Computed properties of SrCaRuTaO6 (F-43m)

SrCaRuTaO6 was derived from SrCaFeNbO6 (F-43m) by replacing Nb by Ta, then replacing Fe by Ru.

PBEsol: plane-wave DFT (VASP), gave the structure
PET-OMat-S: machine-learned potential, relaxed for itself

Computing times, on virtual CPUs of a shared server
Method | k-points | One run
PBEsol (VASP) | 7×7×7 | 3.2 min on 1 CPU
r2SCAN (VASP) | 7×7×7 | 3.6 min on 2 CPUs
PET-OMat-S | n/a | under 1 s on 1 CPU
One run is the wall time to compute the 10-atom cell from scratch, at fixed geometry with those k-points, plus any analysis of its bands, orbitals and charges, which differs between methods.

A machine-learned potential finds that this structure, once disturbed, distorts and gains at least 35 meV per atom. The density of states is a broadened average over interpolated bands, and can be 20% or more from the value at the Fermi level itself. PBEsol often misses the gap of magnetic compounds like this one. Bulk SrCaRuTaO6 was computed with parallel spins. At its relaxed geometry under PBEsol, one antiparallel start ends about 30 meV per magnetic atom higher, and no other order was tried.

The crystal is cubic (F-43m). Its primitive cell in extended XYZ format, in Å:
10
Lattice="0 3.9448 3.9448 3.9448 0 3.9448 3.9448 3.9448 0" pbc="T T T"
O 1.98 3.945 3.945
O 5.91 3.945 3.945
O 3.945 1.98 3.945
O 3.945 5.91 3.945
O 3.945 3.945 1.98
O 3.945 3.945 5.91
Ca 1.972 1.972 1.972
Ru 0 0 0
Sr 5.917 5.917 5.917
Ta 3.945 3.945 3.945

Property | PBEsol | PET-OMat-S
Formation energy (eV/atom) | −2.542 | n/a
Spin moment per atom (μB) | 0.09 | n/a
Volume per atom (Å³) | 12.28 | 12.67
Density of states at E_F (states/eV per atom) | 0.34 | n/a

It has no band gap in PBEsol, and the states at the Fermi level are mainly Ru d.

At 0 K, PET-OMat-S finds it unstable, with imaginary vibration at the zone centre (down to 158i cm⁻¹).